Tetragonal SnCGe2 from first principles

SnCGe2 was derived from SnSiGe2 (P-4m2; itself made from SiGe by substitution) by replacing Si by C.

VASP relaxed the cell in PBEsol, with PBE PAW potentials (C, Ge_d, Sn_d), a 520 eV cutoff, Gaussian smearing of 0.1 eV. That geometry also served for r2SCAN (VASP). A copy was also relaxed with LDA (Quantum ESPRESSO).

Computing times, on virtual CPUs of a shared Intel Xeon server
Method | k-points | One run
PBEsol (VASP) | 8×8×6 | not given
LDA (Quantum ESPRESSO) | 8×8×6 | 2.4 min on 2 CPUs
r2SCAN (VASP) | 8×8×6 | not given
One run is the wall time to compute the 4-atom cell from scratch, at fixed geometry with those k-points, plus any analysis of its bands, orbitals and charges, which differs between methods.

A machine-learned potential finds that this structure, once disturbed, distorts and gains at least 98 meV per atom. PBEsol: This metal's shear constants change too much with the k-mesh or smearing to give. The formation energy's elemental references include diamond-cubic C. The Fermi velocity is from interpolated bands, which at times puts it 10 to 20% too low. The density of states is a broadened average over interpolated bands, and can be 20% or more from the value at the Fermi level itself.

Property | Method and value
Formation energy (eV/atom) | PBEsol gives 0.685
Volume per atom (Å³) | PBEsol gives 19.20, LDA gives 18.68
Density of states at E_F (states/eV per atom) | PBEsol gives 0.42, r2SCAN gives 0.36, LDA gives 0.37
Mean Fermi velocity (10⁵ m/s) | PBEsol gives 5.6, r2SCAN gives 6.2, LDA gives 5.8

It has no band gap in PBEsol. With 11×11×8 k-points in place of 8×8×6, PBEsol gives a density of states at E_F of 0.49 states/eV per atom. Local-orbital PBEsol in the program CP2K has no result, as it relaxes the crystal to another structure. The machine-learned potential PET-OMAD-S has no result, as it relaxes the crystal to another structure.

At 0 K, PBEsol finds it unstable against strain. In PBEsol it is unstable against its elements.

The crystal is tetragonal (P-4m2). Its primitive cell in extended XYZ format, in Å:
4
Lattice="3.5561 0 0 0 3.5561 0 0 0 6.0743" pbc="T T T"
C 1.778 1.778 3.037
Ge 0 1.778 1.985
Ge 1.778 0 4.089
Sn 0 0 0